Relaxed structures: CdZn2S3

In CdZn2S3, every Zn atom was replaced by Be, Mg or Hg. Each began in the structure of CdZn2S3, and the atoms and the lattice relaxed within its symmetry.

CdZn2S3 (I-4m2), relaxed in LDA (GPAW):
{"group": "I-4m2", "cell": {"a": 3.825, "c": 16.49}, "sites": [["Cd", "2a", 0, 0, 0], ["S", "2d", 0, 0.5, 0.75], ["S", "4f", 0, 0.5, 0.0948], ["Zn", "4e", 0, 0, 0.3279]]}

CdBe2S3 (I-4m2), relaxed in PBEsol (VASP):
{"group": "I-4m2", "cell": {"a": 3.585, "c": 16.091}, "sites": [["Be", "4e", 0, 0, 0.3226], ["Cd", "2a", 0, 0, 0], ["S", "2d", 0, 0.5, 0.75], ["S", "4f", 0, 0.5, 0.1073]]}

CdBe2S3 (I-4m2), relaxed in LDA (GPAW):
{"group": "I-4m2", "cell": {"a": 3.553, "c": 15.917}, "sites": [["Be", "4e", 0, 0, 0.323], ["Cd", "2a", 0, 0, 0], ["S", "2d", 0, 0.5, 0.75], ["S", "4f", 0, 0.5, 0.1065]]}

CdMg2S3 (I-4m2), relaxed in LDA (GPAW):
{"group": "I-4m2", "cell": {"a": 4.004, "c": 16.801}, "sites": [["Cd", "2a", 0, 0, 0], ["Mg", "4e", 0, 0, 0.3315], ["S", "2d", 0, 0.5, 0.75], ["S", "4f", 0, 0.5, 0.0877]]}

CdHg2S3 (I-4m2), relaxed in LDA (GPAW):
{"group": "I-4m2", "cell": {"a": 4.105, "c": 17.364}, "sites": [["Cd", "2a", 0, 0, 0], ["Hg", "4e", 0, 0, 0.3343], ["S", "2d", 0, 0.5, 0.75], ["S", "4f", 0, 0.5, 0.0814]]}
